Computed properties of MgTaRuCu (P4222)

MgTaRuCu was built from MgTaRuIr (F-43m) by replacing Ir by Cu, then rearranging the Mg and Ta atoms into a pattern of space group P4222.

The geometry is from r2SCAN (VASP, 500 eV cutoff) under symmetry constraints. Values from PBEsol (GPAW) and the machine-learned potential PET-OMAD-S follow a separate relaxation.

Computing times, on virtual CPUs of a shared Intel Xeon server
Method | k-points | One run
r2SCAN (VASP) | 5×5×5 | not given
r2SCAN (GPAW) | 5×5×5 | 13 min on 8 CPUs
PBEsol (GPAW) | 5×5×5 | 3.6 min on 6 CPUs
TASK (VASP) | 5×5×5 | not given
PET-OMAD-S | n/a | under 1 s on 1 CPU
One run is the wall time to compute the 16-atom cell from scratch, at fixed geometry with those k-points, plus any analysis of its bands, orbitals and charges, which differs between methods.

The density of states is a broadened average over interpolated bands, and can be 20% or more from the value at the Fermi level itself.

Method | Formation energy (eV/atom) | Volume per atom (Å³) | Bulk modulus (GPa) | Density of states within 0.4 eV of E_F (states/eV per atom)
r2SCAN | −0.131 | 15.23 | n/a | 0.56
PBEsol | −0.081 | 15.05 | n/a | 0.59
PET-OMAD-S | −0.115 | 15.00 | 148 | n/a

It has no band gap in r2SCAN, and the states at the Fermi level are mainly Ta d and Ru d.

At 0 K, PET-OMAD-S finds no imaginary vibration at the zone centre. In r2SCAN another ordering, of space group P4/nmm, lies 57 meV/atom lower.

Tetragonal, P4222 (No. 93), with a = 6.196 Å, c = 6.345 Å
Mg 2c (0, 1/2, 0), 2a (0, 0, 0)
Ta 2b (1/2, 1/2, 0), 2d (1/2, 0, 0)
Ru 4o (0.266, 0.734, 1/4)
Cu 4n (0.241, 0.241, 1/4)